Relaxed structures: Ag3Al5

In Ag3Al5, every Ag atom was replaced by Cu, Ru or Rh. Each began in the structure of Ag3Al5, and the atoms and the lattice relaxed within its symmetry.

Ag3Al5 (Cmm2), relaxed in PBEsol (our DFT code):
{"group": "Cmm2", "cell": {"a": 5.746, "b": 7.957, "c": 5.691}, "sites": [["Ag", "2a", 0, 0, 0], ["Ag", "4c", 0.25, 0.25, 0.7211], ["Al", "2a", 0, 0, 0.4946], ["Al", "2b", 0, 0.5, 0.471], ["Al", "2b", 0, 0.5, 0.9779], ["Al", "4c", 0.25, 0.25, 0.2247]]}

Ag3Al5 (Cmm2), relaxed in SOGGA (VASP):
{"group": "Cmm2", "cell": {"a": 5.727, "b": 7.934, "c": 5.667}, "sites": [["Ag", "2a", 0, 0, 0.9978], ["Ag", "4c", 0.25, 0.25, 0.7221], ["Al", "2a", 0, 0, 0.4938], ["Al", "2b", 0, 0.5, 0.4715], ["Al", "2b", 0, 0.5, 0.9775], ["Al", "4c", 0.25, 0.25, 0.225]]}

Cu3Al5 (Cmm2), relaxed in r2SCAN (our DFT code):
{"group": "Cmm2", "cell": {"a": 5.433, "b": 7.508, "c": 5.469}, "sites": [["Al", "2a", 0, 0, 0.5141], ["Al", "2b", 0, 0.5, 0.4801], ["Al", "2b", 0, 0.5, 0.9606], ["Al", "4c", 0.25, 0.25, 0.2173], ["Cu", "2a", 0, 0, 0.9912], ["Cu", "4c", 0.25, 0.25, 0.7271]]}

Cu3Al5 (Cmm2), relaxed in PBEsol (our DFT code):
{"group": "Cmm2", "cell": {"a": 5.416, "b": 7.509, "c": 5.491}, "sites": [["Al", "2a", 0, 0, 0.5177], ["Al", "2b", 0, 0.5, 0.4801], ["Al", "2b", 0, 0.5, 0.9584], ["Al", "4c", 0.25, 0.25, 0.2161], ["Cu", "2a", 0, 0, 0.9908], ["Cu", "4c", 0.25, 0.25, 0.7278]]}

Cu3Al5 (Cmm2), relaxed in SOGGA (VASP):
{"group": "Cmm2", "cell": {"a": 5.415, "b": 7.492, "c": 5.474}, "sites": [["Al", "2a", 0, 0, 0.5155], ["Al", "2b", 0, 0.5, 0.4805], ["Al", "2b", 0, 0.5, 0.9592], ["Al", "4c", 0.25, 0.25, 0.2167], ["Cu", "2a", 0, 0, 0.989], ["Cu", "4c", 0.25, 0.25, 0.7286]]}

Ru3Al5 (started in Cmm2), relaxed in PBEsol (our DFT code) (doubtful: it relaxed to a cell whose proportions differ from the given one's by over 8%):
{"group": "P4mm", "cell": {"a": 4.396, "c": 5.741}, "sites": [["Al", "1a", 0, 0, 0.505], ["Al", "1b", 0.5, 0.5, 0.0439], ["Al", "1b", 0.5, 0.5, 0.501], ["Al", "2c", 0, 0.5, 0.7774], ["Ru", "1a", 0, 0, 0.9863], ["Ru", "2c", 0, 0.5, 0.287]]}

Ru3Al5 (started in Cmm2), relaxed in SOGGA (VASP):
{"group": "P4mm", "cell": {"a": 4.382, "c": 5.744}, "sites": [["Al", "1a", 0, 0, 0.5054], ["Al", "1b", 0.5, 0.5, 0.0434], ["Al", "1b", 0.5, 0.5, 0.5012], ["Al", "2c", 0, 0.5, 0.7773], ["Ru", "1a", 0, 0, 0.9881], ["Ru", "2c", 0, 0.5, 0.2862]]}

Rh3Al5 (Cmm2), unstable to distortion according to a learned potential, relaxed in PBEsol (our DFT code):
{"group": "Cmm2", "cell": {"a": 5.755, "b": 7.223, "c": 5.415}, "sites": [["Al", "2a", 0, 0, 0.5179], ["Al", "2b", 0, 0.5, 0.4864], ["Al", "2b", 0, 0.5, 0.9562], ["Al", "4c", 0.25, 0.25, 0.2168], ["Rh", "2a", 0, 0, 0.0314], ["Rh", "4c", 0.25, 0.25, 0.7047]]}

Rh3Al5 (Cmm2), unstable to distortion according to a learned potential, relaxed in SOGGA (VASP):
{"group": "Cmm2", "cell": {"a": 5.724, "b": 7.229, "c": 5.406}, "sites": [["Al", "2a", 0, 0, 0.5172], ["Al", "2b", 0, 0.5, 0.4861], ["Al", "2b", 0, 0.5, 0.9564], ["Al", "4c", 0.25, 0.25, 0.2171], ["Rh", "2a", 0, 0, 0.0288], ["Rh", "4c", 0.25, 0.25, 0.7061]]}

Rh3Al5 (Cmm2), held on the lattice of Ag3Al5, relaxed in r2SCAN (our DFT code):
{"group": "Cmm2", "cell": {"a": 5.78, "b": 7.989, "c": 5.685}, "sites": [["Al", "2a", 0, 0, 0.5422], ["Al", "2b", 0, 0.5, 0.4884], ["Al", "2b", 0, 0.5, 0.949], ["Al", "4c", 0.25, 0.25, 0.2157], ["Rh", "2a", 0, 0, 0.045], ["Rh", "4c", 0.25, 0.25, 0.6895]]}

Rh3Al5 (Cmm2), held on the lattice of Ag3Al5, relaxed in PBEsol (our DFT code):
{"group": "Cmm2", "cell": {"a": 5.745, "b": 7.959, "c": 5.69}, "sites": [["Al", "2a", 0, 0, 0.5506], ["Al", "2b", 0, 0.5, 0.4874], ["Al", "2b", 0, 0.5, 0.9458], ["Al", "4c", 0.25, 0.25, 0.2122], ["Rh", "2a", 0, 0, 0.0408], ["Rh", "4c", 0.25, 0.25, 0.6929]]}

Rh3Al5 (Cmm2), held on the lattice of Ag3Al5, relaxed in SOGGA (VASP):
{"group": "Cmm2", "cell": {"a": 5.724, "b": 7.938, "c": 5.665}, "sites": [["Al", "2a", 0, 0, 0.5473], ["Al", "2b", 0, 0.5, 0.4859], ["Al", "2b", 0, 0.5, 0.9456], ["Al", "4c", 0.25, 0.25, 0.212], ["Rh", "2a", 0, 0, 0.0381], ["Rh", "4c", 0.25, 0.25, 0.697]]}
